Relaxed structures: YAl3O6

Biaxial strain was applied to YAl3O6 in the (001) plane. Positive strain is tensile. Indices refer to the conventional cell of the ordered crystal (C2/m). The atoms and the rest of the lattice relaxed, so that the only stress is the imposed one.

YAl3O6 (C2/m), relaxed in r2SCAN (VASP):
{"group": "C2/m", "cell": {"a": 10.676, "b": 3.255, "c": 6.862, "beta": 107.8}, "sites": [["Al", "2b", 0, 0.5, 0], ["Al", "4i", 0.2206, 0, 0.1643], ["O", "4i", 0.0513, 0, 0.1898], ["O", "4i", 0.1446, 0.5, 0.6204], ["O", "4i", 0.1764, 0.5, 0.0365], ["Y", "2c", 0, 0, 0.5]]}

YAl3O6 (C2/m), -1.2% biaxial strain in the (001) plane, relaxed in r2SCAN (VASP):
{"group": "C2/m", "cell": {"a": 10.547, "b": 3.216, "c": 6.894, "beta": 107.15}, "sites": [["Al", "2b", 0, 0.5, 0], ["Al", "4i", 0.2207, 0, 0.1647], ["O", "4i", 0.0495, 0, 0.1893], ["O", "4i", 0.1464, 0.5, 0.6202], ["O", "4i", 0.1764, 0.5, 0.0357], ["Y", "2c", 0, 0, 0.5]]}

YAl3O6 (C2/m), -1.2% biaxial strain in the (001) plane, relaxed in PBE (VASP):
{"group": "C2/m", "cell": {"a": 10.652, "b": 3.247, "c": 6.966, "beta": 107.45}, "sites": [["Al", "2b", 0, 0.5, 0], ["Al", "4i", 0.221, 0, 0.166], ["O", "4i", 0.0501, 0, 0.1905], ["O", "4i", 0.1447, 0.5, 0.62], ["O", "4i", 0.1768, 0.5, 0.0368], ["Y", "2c", 0, 0, 0.5]]}

YAl3O6 (C2/m), -2.4% biaxial strain in the (001) plane, relaxed in r2SCAN (VASP):
{"group": "C2/m", "cell": {"a": 10.42, "b": 3.177, "c": 6.929, "beta": 106.5}, "sites": [["Al", "2b", 0, 0.5, 0], ["Al", "4i", 0.2209, 0, 0.1652], ["O", "4i", 0.0475, 0, 0.1889], ["O", "4i", 0.1481, 0.5, 0.6199], ["O", "4i", 0.1765, 0.5, 0.0351], ["Y", "2c", 0, 0, 0.5]]}

YAl3O6 (C2/m), -2.4% biaxial strain in the (001) plane, relaxed in PBE (VASP):
{"group": "C2/m", "cell": {"a": 10.523, "b": 3.208, "c": 6.999, "beta": 106.8}, "sites": [["Al", "2b", 0, 0.5, 0], ["Al", "4i", 0.2211, 0, 0.1665], ["O", "4i", 0.0481, 0, 0.1901], ["O", "4i", 0.1465, 0.5, 0.6196], ["O", "4i", 0.1768, 0.5, 0.0362], ["Y", "2c", 0, 0, 0.5]]}

YAl3O6 (C2/m), -3.6% biaxial strain in the (001) plane, relaxed in r2SCAN (VASP):
{"group": "C2/m", "cell": {"a": 10.292, "b": 3.138, "c": 6.965, "beta": 105.85}, "sites": [["Al", "2b", 0, 0.5, 0], ["Al", "4i", 0.221, 0, 0.1658], ["O", "4i", 0.0455, 0, 0.1886], ["O", "4i", 0.15, 0.5, 0.6196], ["O", "4i", 0.1766, 0.5, 0.0349], ["Y", "2c", 0, 0, 0.5]]}

YAl3O6 (C2/m), -3.6% biaxial strain in the (001) plane, relaxed in PBE (VASP):
{"group": "C2/m", "cell": {"a": 10.394, "b": 3.168, "c": 7.036, "beta": 106.16}, "sites": [["Al", "2b", 0, 0.5, 0], ["Al", "4i", 0.2213, 0, 0.1671], ["O", "4i", 0.0461, 0, 0.1898], ["O", "4i", 0.1483, 0.5, 0.6192], ["O", "4i", 0.177, 0.5, 0.036], ["Y", "2c", 0, 0, 0.5]]}

YAl3O6 (C2/m), -3.6% biaxial strain in the (001) plane, other dimensions held, relaxed in r2SCAN (VASP):
{"group": "C2/m", "cell": {"a": 10.291, "b": 3.138, "c": 6.838, "beta": 107.18}, "sites": [["Al", "2b", 0, 0.5, 0], ["Al", "4i", 0.2202, 0, 0.1664], ["O", "4i", 0.0462, 0, 0.1897], ["O", "4i", 0.1504, 0.5, 0.6131], ["O", "4i", 0.1765, 0.5, 0.0339], ["Y", "2c", 0, 0, 0.5]]}

YAl3O6 (C2/m), -3.6% biaxial strain in the (001) plane, other dimensions held, relaxed in PBE (VASP):
{"group": "C2/m", "cell": {"a": 10.393, "b": 3.168, "c": 6.91, "beta": 107.47}, "sites": [["Al", "2b", 0, 0.5, 0], ["Al", "4i", 0.2204, 0, 0.1677], ["O", "4i", 0.0467, 0, 0.1908], ["O", "4i", 0.1487, 0.5, 0.6131], ["O", "4i", 0.1769, 0.5, 0.0351], ["Y", "2c", 0, 0, 0.5]]}
